Computed properties of HfVCN (P-6m2)

This crystal was built from HfNbCN (P-6m2; itself made from NbN by substitution) by replacing Nb by V.

The geometry is from r2SCAN (our DFT code, 500 eV cutoff) under symmetry constraints. Values from PBEsol (our DFT code) and the machine-learned potential PET-MAD-S 1.6 follow a separate relaxation.

Computing times, on virtual CPUs of a shared Intel Xeon server
Method | k-points | One run
r2SCAN (our DFT code) | 15×15×4 | 2.4 min on 1 CPU
PBEsol (our DFT code) | 15×15×4 | 2 min on 1 CPU
mBEEF (VASP) | 15×15×4 | not given
revTPSS (VASP) | 15×15×4 | not given
HSE06 (our DFT code) | 12×12×3 | 1.8 min on 6 CPUs
PET-MAD-S 1.6 | n/a | under 1 s on 1 CPU
PBEsol+DMFT (w2dynamics) | 20×20×6 | not given
One run is the wall time to compute the 8-atom cell from scratch, at fixed geometry with those k-points, plus any analysis of its bands, orbitals and charges, which differs between methods. DMFT's k-points and times are for primitive cells, which can have fewer atoms, and one run covers its bands and all the iterations of its loop.

The formation energy's elemental references include diamond-cubic C. The density of states is a broadened average over interpolated bands, and can be 20% or more from the value at the Fermi level itself. A review of the runs doubts the density of states, as the average over energy may be far from the value at the Fermi level itself, and can even change the other way.

Property | Method and value
Formation energy (eV/atom) | r2SCAN gives −1.026, PBEsol gives −1.000, PET-MAD-S 1.6 gives −1.093
Volume per atom (Å³) | r2SCAN gives 10.33, PBEsol gives 10.14, PET-MAD-S 1.6 gives 10.31
Bulk modulus (GPa) | PBEsol gives 284, PET-MAD-S 1.6 gives 255
Density of states at E_F (states/eV per atom) | r2SCAN gives 0.17, PBEsol gives 0.16

It has no band gap in r2SCAN, and the states at the Fermi level are mainly V d and Hf d. It has none in HSE06 either. Dynamical mean-field theory (PBEsol+DMFT in w2dynamics; U = 5.8 eV and J = 0.64 eV on V d; a static U of 6 eV on N p) describes the paramagnet at 600 K. Such results depend on U and J, and some true Mott insulators stay metals. The paramagnet is a Fermi liquid. It has a mass enhancement of 1.2 and no large unscreened d moment.

At 0 K, r2SCAN finds no imaginary vibration in a supercell of 400 atoms.

The crystal is hexagonal (P-6m2). Its primitive cell in JSON:
{"lattice_angstrom": [[3.0281, 0.0, 0.0], [-1.514, 2.6224, 0.0], [0.0, 0.0, 10.4118]], "species": ["C", "C", "N", "N", "V", "V", "Hf", "Hf"], "fractional": [[0.0, 0.0, 0.1101], [0.0, 0.0, 0.8899], [0.0, 0.0, 0.6168], [0.0, 0.0, 0.3832], [0.3333, 0.6667, 0.0], [0.3333, 0.6667, 0.5], [0.6667, 0.3333, 0.2413], [0.6667, 0.3333, 0.7587]]}